Relaxed structures: CoTiO2Br2

A uniaxial stress strained a sheet of CoTiO2Br2 in its plane, at right angles to a shortest lattice vector. Positive strain is tensile. The atoms and the rest of the lattice relaxed, so that the only stress is the imposed one.

A sheet of CoTiO2Br2, spin-polarized, relaxed in PBEsol (GPAW):
6
Lattice="0 3.4018 0 -3.7657 0 0 0 0 18.3653" pbc="T T F"
Br -1.883 0 6.484
Ti -1.883 1.701 8.448
O 0 1.701 8.677
O -1.883 0 9.436
Co 0 0 10.226
Br 0 1.701 11.886

A sheet of CoTiO2Br2, -2% uniaxial strain in its plane, at right angles to a shortest lattice vector, spin-polarized, relaxed in PBEsol (GPAW):
6
Lattice="0 3.4228 0 -3.6908 0 0 0 0 18.3653" pbc="T T F"
Br -1.845 0 6.458
Ti -1.845 1.711 8.417
O 0 1.711 8.702
O -1.845 0 9.413
Co 0 0 10.262
Br 0 1.711 11.906

A sheet of CoTiO2Br2, -1% uniaxial strain in its plane, at right angles to a shortest lattice vector, spin-polarized, relaxed in PBEsol (GPAW):
6
Lattice="0 3.4123 0 -3.7285 0 0 0 0 18.3653" pbc="T T F"
Br -1.864 0 6.472
Ti -1.864 1.706 8.433
O 0 1.706 8.688
O -1.864 0 9.425
Co 0 0 10.244
Br 0 1.706 11.896

A sheet of CoTiO2Br2, +1% uniaxial strain in its plane, at right angles to a shortest lattice vector, spin-polarized, relaxed in PBEsol (GPAW):
6
Lattice="0 3.3907 0 -3.8038 0 0 0 0 18.3653" pbc="T T F"
Br -1.902 0 6.496
Ti -1.902 1.695 8.463
O 0 1.695 8.671
O -1.902 0 9.446
Co 0 0 10.207
Br 0 1.695 11.875

A sheet of CoTiO2Br2, +2% uniaxial strain in its plane, at right angles to a shortest lattice vector, spin-polarized, relaxed in PBEsol (GPAW):
6
Lattice="0 3.3799 0 -3.8414 0 0 0 0 18.3653" pbc="T T F"
Br -1.921 0 6.507
Ti -1.921 1.69 8.476
O 0 1.69 8.668
O -1.921 0 9.454
Co 0 0 10.188
Br 0 1.69 11.865

A sheet of CoTiO2Br2, +2% uniaxial strain in its plane, at right angles to a shortest lattice vector, other dimensions held, spin-polarized, relaxed in PBEsol (GPAW):
6
Lattice="0 3.4013 0 -3.8414 0 0 0 0 18.3653" pbc="T T F"
Br -1.921 0 6.514
Ti -1.921 1.701 8.48
O 0 1.701 8.673
O -1.921 0 9.45
Co 0 0 10.185
Br 0 1.701 11.855
